Pd4GeSi3 (P21)

Pd4GeSi3 was derived from Pt4GeSi3 (P21; itself made from PtSi by substitution) by replacing Pt by Pd.

r2SCAN: meta-GGA DFT (VASP), gave the structure
PBEsol: plane-wave DFT (VASP), relaxed for itself
PET-OMat-S: machine-learned potential, relaxed for itself

Computing times, on virtual CPUs of a shared Intel Xeon server
Method | k-points | One run
r2SCAN (VASP) | 5×5×4 | not given
r2SCAN (GPAW) | 5×5×4 | 24 min on 8 CPUs
PBEsol (VASP) | 5×5×4 | not given
SCAN (VASP) | 5×5×4 | not given
PET-OMat-S | n/a | under 1 s on 1 CPU
One run is the wall time to compute the 16-atom cell from scratch, at fixed geometry with those k-points, plus any analysis of its bands, orbitals and charges, which differs between methods.

The density of states is a broadened average over interpolated bands, and can be 20% or more from the value at the Fermi level itself.

The crystal is monoclinic (P21). Its primitive cell in POSCAR format:
Pd4GeSi3
1.0
5.671 0 0.0007
0 6.2435 0
0.0008 0 6.836
Si Ge Pd
6 2 8
Direct
0.0732 0.9328 0.6243
0.43 0.0676 0.3745
0.57 0.5676 0.6255
0.9268 0.4328 0.3757
0.0685 0.9248 0.1257
0.9315 0.4248 0.8743
0.4283 0.0729 0.8763
0.5717 0.5729 0.1237
0.2447 0.3109 0.6132
0.2494 0.698 0.3792
0.7506 0.198 0.6208
0.7553 0.8109 0.3869
0.2392 0.3062 0.1376
0.2459 0.6868 0.8702
0.7541 0.1868 0.1298
0.7608 0.8062 0.8624

Method | Formation energy (eV/atom) | Volume per atom (Å³) | Bulk modulus (GPa) | Density of states within 0.4 eV of E_F (states/eV per atom)
r2SCAN | −0.484 | 15.13 | n/a | 0.30
PBEsol | −0.588 | 14.86 | n/a | 0.31
PET-OMat-S | −0.503 | 15.45 | 136 | n/a

It has no band gap in r2SCAN.

At 0 K, PET-OMat-S finds no imaginary vibration at the zone centre.